Crystal record: Ca2AlGaSb2O10 (C2)

This crystal was modelled from CaAlTaO5 (C2/c) by replacing 50% of the Al by Ga in an ordered pattern, then replacing Ta by Sb.

How was it computed?
r2SCAN: meta-GGA DFT (our DFT code), gave the structure
HSE06: hybrid DFT (our DFT code), at the r2SCAN geometry
PBEsol: plane-wave DFT (our DFT code), relaxed for itself

Computing times, on virtual CPUs of a shared AMD EPYC server
Method | k-points | One run
r2SCAN (our DFT code) | 5×5×4 | 2.5 min on 1 CPU
PBEsol (our DFT code) | 5×5×4 | 93 s on 1 CPU
r2SCAN+D3(BJ) (our DFT code) | 5×5×4 | 81 s on 1 CPU
HSE06 (our DFT code) | 3×3×2 | 72 s on 1 CPU
HISS+SOC (our DFT code) | 3×3×2 | 5.2 min on 2 CPUs
HSE06+BSE (VASP) | 5×5×4 | not given
One run is the wall time to compute the 16-atom cell from scratch, at fixed geometry with those k-points, plus any analysis of its bands, orbitals and charges, which differs between methods. The time of a method with +BSE in its name includes its semilocal bands and screening, but not the run whose gap it borrows.

Spin-orbit coupling is left out of the properties listed below, though the crystal holds Sb.

Where are the atoms?
The crystal is monoclinic (C2). Its primitive cell in extended XYZ format, in Å:
16
Lattice="3.3604 -4.5135 0.003 3.3604 4.5135 0.003 -3.03 0 6.6376" pbc="T T T"
O 1.088 -3.806 4.981
O 2.603 3.794 1.662
O 3.715 -2.68 0.737
O -0.086 2.702 5.946
O 1.491 -2.68 2.588
O 2.262 2.702 4.016
O 3.395 -0.52 2.745
O 0.326 0.48 3.831
O 1.81 -0.52 0.579
O 1.85 0.48 6.132
Ga 1.088 1.687 4.981
Al 2.603 -1.664 1.662
Ca 1.088 -1.495 4.981
Ca 2.603 1.502 1.662
Sb 1.846 -4.504 3.308
Sb 3.36 -4.504 0.017

What does the calculation predict?
Property | Method and value
Band gap (eV) | r2SCAN gives 3.56, HSE06 gives 4.65, PBEsol gives 2.75
Formation energy (eV/atom) | r2SCAN gives −2.464, PBEsol gives −2.292
Volume per atom (Å³) | r2SCAN gives 12.59, PBEsol gives 12.61
Mean static permittivity | r2SCAN gives 11.8, PBEsol gives 13.3

In r2SCAN the gap is direct; the valence edge is mainly O p. Excitons were added by the Bethe-Salpeter equation (HSE06+BSE, in VASP), on PBEsol bands moved rigidly to the gap of HSE06. The equation's k-mesh and limited bands can put its refractive index 5% off, or 10% near the absorption edge. HSE06's gap is often 1 to 3 eV too narrow in a wide-gap crystal, and about 1 eV in a thin film, which puts the excitons too low by as much, and an index up to 15% too high. In HSE06+BSE, the mean refractive index at 589 nm is 1.91.

What is known of its stability?
At 0 K, r2SCAN finds no imaginary vibration at the zone centre, though PBEsol finds it unstable against strain.